Crystal record: WReP2 (P21/m)

This crystal was modelled from WMoP2 (P21/m; itself made from WP by substitution) by replacing Mo by Ta, then replacing Ta by Re.

Method
VASP relaxed the cell in r2SCAN, with PBE PAW potentials (P, W_sv, Re), a 500 eV cutoff, Gaussian smearing of 0.1 eV. That geometry also served for LDA (VASP). A copy was also relaxed with PBEsol (GPAW) and the machine-learned potential PET-OMat-S.

Computing times, on virtual CPUs of a shared Intel Xeon server
Method | k-points | One run
r2SCAN (VASP) | 6×11×6 | not given
r2SCAN (GPAW) | 6×11×6 | 3.9 min on 8 CPUs
PBEsol (GPAW) | 6×11×6 | 2.2 min on 6 CPUs
LDA (VASP) | 6×11×6 | not given
SCAN (VASP) | 6×11×6 | not given
PET-OMat-S | n/a | under 1 s on 1 CPU
One run is the wall time to compute the 8-atom cell from scratch, at fixed geometry with those k-points, plus any analysis of its bands, orbitals and charges, which differs between methods.

The formation energy's elemental references include orthorhombic P. The density of states is a broadened average over interpolated bands, and can be 20% or more from the value at the Fermi level itself.

Properties
Method | Formation energy (eV/atom) | Volume per atom (Å³) | Bulk modulus (GPa) | Density of states at E_F (states/eV per atom)
r2SCAN | −0.320 | 14.15 | n/a | 0.62
PBEsol | −0.400 | 13.93 | n/a | 0.67
PET-OMat-S | −0.295 | 14.25 | 216 | n/a
LDA | n/a | n/a | n/a | 0.68

It has no band gap in r2SCAN, and the states at the Fermi level are mainly Re d and W d.

Stability
At 0 K, PET-OMat-S finds no imaginary vibration in a supercell of 16 atoms.

Structure
The crystal is monoclinic (P21/m). Its primitive cell in POSCAR format:
WReP2
1.0
5.7336 0 0.0016
0 3.1933 0
0.0013 0 6.1842
P Re W
4 2 2
Direct
0.3175 0.75 0.5671
0.6825 0.25 0.4329
0.8113 0.75 0.9361
0.1887 0.25 0.0639
0.4843 0.75 0.1972
0.5157 0.25 0.8028
0.987 0.75 0.3109
0.013 0.25 0.6891